Relaxed structures: SbTeBr

In SbTeBr, one Te atom in 12 was replaced by P, As or Bi. All runs used one cell of 36 atoms, in which the atoms and the lattice relaxed.

SbTeBr (C2/m), relaxed in r2SCAN+D3(BJ):
{"group": "C2/m", "cell": {"a": 15.02, "b": 4.181, "c": 7.198, "beta": 117.11}, "sites": [["Br", "4i", 0.1124, 0, 0.7828], ["Sb", "4i", 0.2458, 0, 0.2566], ["Te", "4i", 0.1171, 0.5, 0.2922]]}

SbTeBr (C2/m), relaxed in rVV10:
{"group": "C2/m", "cell": {"a": 14.908, "b": 4.257, "c": 7.389, "beta": 118.85}, "sites": [["Br", "4i", 0.1103, 0, 0.7795], ["Sb", "4i", 0.2436, 0, 0.2561], ["Te", "4i", 0.1102, 0.5, 0.285]]}

P substituting for Te in SbTeBr (C2/m), 1 in 12, relaxed in r2SCAN+D3(BJ):
36
Lattice="4.3563 6.1973 6.2904 -4.3563 6.1973 -6.2904 -10.6389 -6.1973 6.5987" pbc="T T T"
Te -8.336 4.116 -1.69
Sb -2.742 4.282 -1.601
Sb -2.742 8.113 -1.601
Sb -10.427 2.056 -1.411
Br -5.167 6.197 -1.266
Br -5.139 2.015 -1.241
Br -2.349 0 1.421
Br -2.326 4.176 1.439
Br -2.326 8.218 1.439
Br -9.854 2.04 1.625
Sb -4.607 2.075 1.7
Sb -4.621 6.197 1.719
Te 0.829 6.197 1.835
Te 0.816 2.072 1.858
Te 0.816 10.322 1.858
Te -6.642 0 1.99
Te -6.677 4.125 2.002
Sb -12.087 0 2.094
P -11.663 0 4.647
Te -3.979 2.081 4.601
Te -4.007 6.197 4.6
Te -11.439 -4.104 4.726
Te -11.439 4.104 4.726
Sb 1.467 6.197 4.709
Sb -6.009 0 4.874
Sb -6.07 4.142 4.879
Br -0.783 4.182 5.05
Br -8.266 6.197 5.099
Br -8.314 -2.039 5.151
Br -8.314 2.039 5.151
Br -5.497 0 7.868
Br -5.498 4.157 7.915
Sb -0.251 4.122 7.99
Sb -7.771 -2.077 8.163
Sb -7.771 2.077 8.163
Te -2.32 2.072 8.292

P substituting for Te in SbTeBr (C2/m), 1 in 12, relaxed in rVV10:
36
Lattice="4.1721 6.3117 6.2628 -4.1721 6.3117 -6.2628 -10.7075 -6.3117 6.9288" pbc="T T T"
Te -8.149 4.19 -1.476
Sb -2.648 4.358 -1.546
Sb -2.648 8.265 -1.546
Sb -10.276 2.095 -1.179
Br -5.078 2.079 -1.174
Br -5.113 6.312 -1.188
Br -2.35 0 1.515
Br -2.325 4.238 1.536
Br -2.325 8.386 1.536
Sb -4.643 2.115 1.824
Te 0.691 2.104 1.819
Sb -4.66 6.312 1.849
Te 0.697 6.312 1.784
Te 0.691 10.519 1.819
Br -9.784 2.093 1.884
Te -6.719 0 2.122
Te -6.75 4.205 2.137
Sb -12.055 0 2.427
Sb 1.379 6.312 4.722
Te -3.977 2.121 4.787
Te -4.005 6.312 4.793
P -11.603 0 5.038
Te -11.376 -4.185 5.099
Sb -6.048 0 5.068
Te -11.376 4.185 5.099
Sb -6.103 4.217 5.084
Br -0.906 4.233 5.089
Br -8.389 -2.065 5.391
Br -8.389 2.065 5.391
Br -8.347 6.312 5.388
Br -5.624 0 8.111
Br -5.611 4.218 8.147
Sb -0.471 4.197 8.087
Sb -7.933 -2.113 8.44
Sb -7.933 2.113 8.44
Te -2.578 2.106 8.4

As substituting for Te in SbTeBr (C2/m), 1 in 12, relaxed in r2SCAN+D3(BJ):
36
Lattice="4.3519 6.2089 6.294 -4.3519 6.2089 -6.294 -10.6414 -6.2089 6.6122" pbc="T T T"
Te -8.338 4.125 -1.691
Sb -2.737 4.257 -1.587
Sb -2.737 8.161 -1.587
Sb -10.425 2.057 -1.418
Br -5.155 6.209 -1.255
Br -5.158 2.012 -1.235
Br -2.356 0 1.423
Br -2.333 4.172 1.445
Br -2.333 8.246 1.445
Br -9.859 2.052 1.625
Sb -4.615 2.075 1.702
Sb -4.624 6.209 1.714
Te 0.82 6.209 1.839
Te 0.824 2.068 1.872
Te 0.824 10.35 1.872
Te -6.65 0 1.996
Te -6.678 4.134 2.001
Sb -12.076 0 2.07
Te -3.986 2.083 4.603
Te -4.012 6.209 4.604
Te -11.448 -4.13 4.744
As -11.536 0 4.711
Te -11.448 4.13 4.744
Sb 1.45 6.209 4.715
Sb -6.01 0 4.881
Sb -6.073 4.152 4.877
Br -0.806 4.197 5.059
Br -8.268 6.209 5.075
Br -8.321 -2.05 5.169
Br -8.321 2.05 5.169
Br -5.507 0 7.873
Br -5.507 4.157 7.919
Sb -0.263 4.134 7.996
Sb -7.78 -2.08 8.178
Sb -7.78 2.08 8.178
Te -2.326 2.075 8.295

As substituting for Te in SbTeBr (C2/m), 1 in 12, relaxed in rVV10:
36
Lattice="4.1624 6.3273 6.2653 -4.1624 6.3273 -6.2653 -10.7085 -6.3273 6.9488" pbc="T T T"
Te -8.145 4.204 -1.473
Sb -2.641 4.332 -1.53
Sb -2.641 8.322 -1.53
Sb -10.266 2.099 -1.182
Br -5.095 2.075 -1.165
Br -5.093 6.327 -1.181
Br -2.357 0 1.52
Br -2.334 4.234 1.545
Br -2.334 8.421 1.545
Sb -4.651 2.116 1.83
Te 0.697 2.101 1.833
Sb -4.661 6.327 1.845
Te 0.684 6.327 1.79
Te 0.697 10.553 1.833
Br -9.788 2.104 1.888
Te -6.728 0 2.133
Te -6.749 4.218 2.138
Sb -12.045 0 2.402
Sb 1.36 6.327 4.733
Te -3.983 2.124 4.792
Te -4.01 6.327 4.8
Te -11.383 -4.215 5.125
As -11.457 0 5.115
Sb -6.049 0 5.078
Te -11.383 4.215 5.125
Sb -6.104 4.228 5.084
Br -0.933 4.253 5.101
Br -8.394 -2.078 5.41
Br -8.394 2.078 5.41
Br -8.346 6.327 5.368
Br -5.637 0 8.122
Sb -0.489 4.211 8.095
Br -5.626 4.223 8.153
Te -2.587 2.11 8.403
Sb -7.943 -2.116 8.462
Sb -7.943 2.116 8.462

Bi substituting for Te in SbTeBr (C2/m), 1 in 12, spin-polarized, relaxed in r2SCAN+D3(BJ):
36
Lattice="4.3422 6.2549 6.3085 -4.3422 6.2549 -6.3085 -10.667 -6.2549 6.6621" pbc="T T T"
Te -8.342 4.164 -1.691
Sb -2.729 4.203 -1.569
Sb -2.729 8.306 -1.569
Sb -10.409 2.063 -1.428
Br -5.209 2.017 -1.206
Br -5.127 6.255 -1.227
Br -2.379 0 1.41
Br -2.369 4.165 1.456
Br -2.369 8.345 1.456
Br -9.909 2.08 1.631
Sb -4.65 2.085 1.711
Sb -4.645 6.255 1.701
Te 0.833 2.077 1.903
Te 0.8 6.255 1.852
Te 0.833 10.433 1.903
Sb -12.131 0 2.034
Te -6.682 0 2.024
Te -6.689 4.169 2.006
Te -3.999 2.091 4.617
Te -4.02 6.255 4.623
Sb 1.411 6.255 4.748
Te -11.493 -4.215 4.804
Te -11.493 4.215 4.804
Bi -11.228 0 4.89
Sb -6.001 0 4.897
Sb -6.067 4.192 4.88
Br -8.259 6.255 5.045
Br -0.867 4.238 5.103
Br -8.343 -2.098 5.222
Br -8.343 2.098 5.222
Br -5.561 0 7.926
Br -5.567 4.175 7.939
Sb -0.308 4.17 8.019
Sb -7.81 -2.085 8.234
Sb -7.81 2.085 8.234
Te -2.347 2.086 8.314

Bi substituting for Te in SbTeBr (C2/m), 1 in 12, spin-polarized, relaxed in rVV10:
36
Lattice="4.1408 6.3816 6.264 -4.1408 6.3816 -6.264 -10.7418 -6.3816 7.0071" pbc="T T T"
Te -8.129 4.25 -1.453
Sb -2.636 4.29 -1.507
Sb -2.636 8.474 -1.507
Sb -10.226 2.11 -1.166
Br -5.042 6.382 -1.171
Br -5.129 2.075 -1.131
Br -2.386 0 1.515
Br -2.384 4.24 1.556
Br -2.384 8.523 1.556
Sb -4.697 2.13 1.849
Te 0.677 2.127 1.85
Sb -4.685 6.382 1.844
Te 0.652 6.382 1.798
Te 0.677 10.636 1.85
Br -9.858 2.122 1.915
Te -6.767 0 2.172
Te -6.768 4.258 2.156
Sb -12.149 0 2.355
Te -3.989 2.132 4.811
Te -4.004 6.382 4.814
Sb 1.323 6.382 4.773
Sb -6.035 0 5.104
Sb -6.085 4.271 5.098
Br -0.988 4.307 5.133
Te -11.429 -4.301 5.206
Te -11.429 4.301 5.206
Bi -11.156 0 5.283
Br -8.328 6.382 5.353
Br -8.387 -2.14 5.46
Br -8.387 2.14 5.46
Sb -0.556 4.251 8.113
Br -5.709 0 8.177
Br -5.717 4.26 8.179
Te -2.627 2.124 8.42
Sb -7.989 -2.127 8.529
Sb -7.989 2.127 8.529
